Monoclinic PdPt2BiTe from first principles

This crystal was derived from PdNi2AsTe (P21/m) by replacing Ni by Pt, then replacing As by Bi.

How was it computed?
VASP relaxed the cell in r2SCAN, with PBE PAW potentials (Pd, Te, Pt, Bi_d), a 450 eV cutoff, Gaussian smearing of 0.1 eV. That geometry also served for the hybrid HSE06 (VASP). A copy was also relaxed with PBEsol (VASP) and the machine-learned potential PET-OMat-S.

Computing times, on virtual CPUs of a shared Intel Xeon server
Method | k-points | One run
r2SCAN (VASP) | 5×8×4 | not given
r2SCAN (GPAW) | 5×8×4 | 7.1 min on 8 CPUs
PBEsol (VASP) | 5×8×4 | not given
SCAN (VASP) | 5×8×4 | not given
rMS-RPBEl (VASP) | 5×8×4 | not given
HSE06 (VASP) | 6×8×4 | not given
PET-OMat-S | n/a | under 1 s on 1 CPU
One run is the wall time to compute the 10-atom cell from scratch, at fixed geometry with those k-points, plus any analysis of its bands, orbitals and charges, which differs between methods. HSE06 (VASP) takes its exact exchange from every second k-point along each axis.

An atom moved by 0.8 Å as the cell relaxed, so its bonds may not be those that it was built with. HSE06 tends to make a metal's bands too wide and its moments too large, so a GGA is often nearer to measurement. The density of states is a broadened average over interpolated bands, and can be 20% or more from the value at the Fermi level itself.

Where are the atoms?
Monoclinic, P21/m (No. 11), with a = 6.803 Å, b = 3.883 Å, c = 8.183 Å, β = 91.3°
Pt 2e (0.067, 3/4, 0.101), 2e (0.042, 1/4, 0.372)
Bi 2e (0.250, 1/4, 0.674)
Pd 2e (0.641, 1/4, 0.572)
Te 2e (0.319, 1/4, 0.152)

What is known of its stability?
At 0 K, PET-OMat-S finds no imaginary vibration in a supercell of 20 atoms.

What does the calculation predict?
Method | Formation energy (eV/atom) | Volume per atom (Å³) | Bulk modulus (GPa) | Density of states at E_F (states/eV per atom)
r2SCAN | −0.183 | 21.61 | n/a | 0.49
HSE06 | n/a | n/a | n/a | 0.36
PBEsol | −0.172 | 20.42 | n/a | 0.55
PET-OMat-S | −0.179 | 21.57 | 51 | n/a

It has no band gap in r2SCAN. It has none in HSE06 either.